Relaxed structures: UPd2Si2

Biaxial strain was applied to UPd2Si2 in the (001) plane. Positive strain is tensile. The atoms and the rest of the lattice relaxed, so that the only stress is the imposed one.

UPd2Si2 (I4/mmm), spin-polarized, relaxed in MS1 (VASP):
{"group": "I4/mmm", "cell": {"a": 3.994, "c": 10.278}, "sites": [["Pd", "4d", 0, 0.5, 0.25], ["Si", "4e", 0, 0, 0.3886], ["U", "2a", 0, 0, 0]]}

UPd2Si2 (I4/mmm), +1.2% biaxial strain in the (001) plane, spin-polarized, relaxed in PBEsol (our DFT code):
{"group": "I4/mmm", "cell": {"a": 4.048, "c": 10.121}, "sites": [["Pd", "4d", 0, 0.5, 0.25], ["Si", "4e", 0, 0, 0.3868], ["U", "2a", 0, 0, 0]]}

UPd2Si2 (I4/mmm), +1.2% biaxial strain in the (001) plane, spin-polarized, relaxed in LDA (our DFT code):
{"group": "I4/mmm", "cell": {"a": 4.027, "c": 10.009}, "sites": [["Pd", "4d", 0, 0.5, 0.25], ["Si", "4e", 0, 0, 0.3864], ["U", "2a", 0, 0, 0]]}

UPd2Si2 (I4/mmm), +1.2% biaxial strain in the (001) plane, spin-polarized, relaxed in r2SCAN (VASP):
{"group": "I4/mmm", "cell": {"a": 4.135, "c": 10.188}, "sites": [["Pd", "4d", 0, 0.5, 0.25], ["Si", "4e", 0, 0, 0.3849], ["U", "2a", 0, 0, 0]]}

UPd2Si2 (I4/mmm), +1.2% biaxial strain in the (001) plane, spin-polarized, relaxed in MS1 (VASP):
{"group": "I4/mmm", "cell": {"a": 4.042, "c": 10.151}, "sites": [["Pd", "4d", 0, 0.5, 0.25], ["Si", "4e", 0, 0, 0.3872], ["U", "2a", 0, 0, 0]]}

UPd2Si2 (I4/mmm), +2.4% biaxial strain in the (001) plane, spin-polarized, relaxed in PBEsol (our DFT code):
{"group": "I4/mmm", "cell": {"a": 4.096, "c": 9.995}, "sites": [["Pd", "4d", 0, 0.5, 0.25], ["Si", "4e", 0, 0, 0.3852], ["U", "2a", 0, 0, 0]]}

UPd2Si2 (I4/mmm), +2.4% biaxial strain in the (001) plane, spin-polarized, relaxed in LDA (our DFT code):
{"group": "I4/mmm", "cell": {"a": 4.075, "c": 9.884}, "sites": [["Pd", "4d", 0, 0.5, 0.25], ["Si", "4e", 0, 0, 0.3848], ["U", "2a", 0, 0, 0]]}

UPd2Si2 (I4/mmm), +2.4% biaxial strain in the (001) plane, spin-polarized, relaxed in MS1 (VASP):
{"group": "I4/mmm", "cell": {"a": 4.09, "c": 10.009}, "sites": [["Pd", "4d", 0, 0.5, 0.25], ["Si", "4e", 0, 0, 0.3856], ["U", "2a", 0, 0, 0]]}

UPd2Si2 (I4/mmm), +3.6% biaxial strain in the (001) plane, spin-polarized, relaxed in PBEsol (our DFT code):
{"group": "I4/mmm", "cell": {"a": 4.144, "c": 9.857}, "sites": [["Pd", "4d", 0, 0.5, 0.25], ["Si", "4e", 0, 0, 0.3835], ["U", "2a", 0, 0, 0]]}

UPd2Si2 (I4/mmm), +3.6% biaxial strain in the (001) plane, spin-polarized, relaxed in LDA (our DFT code):
{"group": "I4/mmm", "cell": {"a": 4.122, "c": 9.757}, "sites": [["Pd", "4d", 0, 0.5, 0.25], ["Si", "4e", 0, 0, 0.3832], ["U", "2a", 0, 0, 0]]}

UPd2Si2 (I4/mmm), +3.6% biaxial strain in the (001) plane, spin-polarized, relaxed in r2SCAN (VASP) (doubtful: the cells may be in different spin or electronic states, so their differences needn't come from the stated change):
{"group": "I4/mmm", "cell": {"a": 4.233, "c": 9.772}, "sites": [["Pd", "4d", 0, 0.5, 0.25], ["Si", "4e", 0, 0, 0.381], ["U", "2a", 0, 0, 0]]}

UPd2Si2 (I4/mmm), +3.6% biaxial strain in the (001) plane, spin-polarized, relaxed in MS1 (VASP) (doubtful: the cells may be in different spin or electronic states, so their differences needn't come from the stated change):
{"group": "I4/mmm", "cell": {"a": 4.138, "c": 9.818}, "sites": [["Pd", "4d", 0, 0.5, 0.25], ["Si", "4e", 0, 0, 0.3829], ["U", "2a", 0, 0, 0]]}

UPd2Si2 (I4/mmm), +3.6% biaxial strain in the (001) plane, other dimensions held, spin-polarized, relaxed in PBEsol (our DFT code):
{"group": "I4/mmm", "cell": {"a": 4.144, "c": 10.244}, "sites": [["Pd", "4d", 0, 0.5, 0.25], ["Si", "4e", 0, 0, 0.3852], ["U", "2a", 0, 0, 0]]}

UPd2Si2 (I4/mmm), +3.6% biaxial strain in the (001) plane, other dimensions held, spin-polarized, relaxed in LDA (our DFT code):
{"group": "I4/mmm", "cell": {"a": 4.122, "c": 10.133}, "sites": [["Pd", "4d", 0, 0.5, 0.25], ["Si", "4e", 0, 0, 0.3847], ["U", "2a", 0, 0, 0]]}

UPd2Si2 (I4/mmm), +3.6% biaxial strain in the (001) plane, other dimensions held, spin-polarized, relaxed in r2SCAN (VASP):
{"group": "I4/mmm", "cell": {"a": 4.233, "c": 10.302}, "sites": [["Pd", "4d", 0, 0.5, 0.25], ["Si", "4e", 0, 0, 0.3831], ["U", "2a", 0, 0, 0]]}

UPd2Si2 (I4/mmm), +3.6% biaxial strain in the (001) plane, other dimensions held, spin-polarized, relaxed in MS1 (VASP):
{"group": "I4/mmm", "cell": {"a": 4.138, "c": 10.278}, "sites": [["Pd", "4d", 0, 0.5, 0.25], ["Si", "4e", 0, 0, 0.3853], ["U", "2a", 0, 0, 0]]}
